Crystal record: Hf3Al2C4N (R3m)

Hf3Al2C4N was derived from Hf3Ti2C4N (R3m; itself made from HfC by substitution) by replacing Ti by Al.

The DFT code relaxed the cell in r2SCAN, with the DFT code's soft PAW datasets, plane waves to 500 eV, Gaussian smearing of 0.1 eV. A copy was also relaxed with the hybrid HSE06, PBEsol and the machine-learned potential PET-OMAD-S.

Computing times, on virtual CPUs of a shared AMD EPYC server
Method | k-points | One run
r2SCAN | 10×10×10 | 2.6 min on 1 CPU
PBEsol | 10×10×10 | 97 s on 1 CPU
r2SCAN+D3(BJ)-ATM+SOC | 10×10×10 | 2.5 min on 2 CPUs
HSE06 | 10×10×10 | 57 s on 16 CPUs
PET-OMAD-S | n/a | under 1 s on 1 CPU
One run is the wall time to compute the 10-atom cell from scratch, at fixed geometry with those k-points, plus any analysis of its bands, orbitals and charges, which differs between methods.

A machine-learned potential finds that this structure, once disturbed, distorts and gains at least 64 meV per atom. The formation energy's elemental references include diamond-cubic C. HSE06 tends to make a metal's bands too wide and its moments too large, so a GGA is often nearer to measurement. The density of states is a broadened average over interpolated bands, and can be 20% or more from the value at the Fermi level itself.

The crystal is trigonal (R3m). Its primitive cell in fractional coordinates:
a, b, c = 3.192, 3.192, 13.028 Å; α, β, γ = 90°, 97.04°, 120°
C 0.5922 0.2961 0.8883
C 0.7968 0.8984 0.6952
C 0.2045 0.1023 0.3068
C 0.3977 0.6989 0.0966
N 0.0039 0.502 0.5059
Al 0.1958 0.5979 0.7937
Al 0.4104 0.2052 0.6157
Hf 0.9909 0.9954 0.9863
Hf 0.608 0.804 0.412
Hf 0.7998 0.3999 0.1996

Method | Formation energy (eV/atom) | Volume per atom (Å³) | Density of states at E_F (states/eV per atom)
r2SCAN | −0.703 | 11.38 | 0.45
HSE06 | −0.591 | 11.39 | 0.25
PBEsol | −0.603 | 11.20 | 0.43
PET-OMAD-S | −0.632 | 11.16 | n/a

It has no band gap in r2SCAN, and the states at the Fermi level are mainly C p. It has none in HSE06 either.

At 0 K, PET-OMAD-S finds it unstable against strain.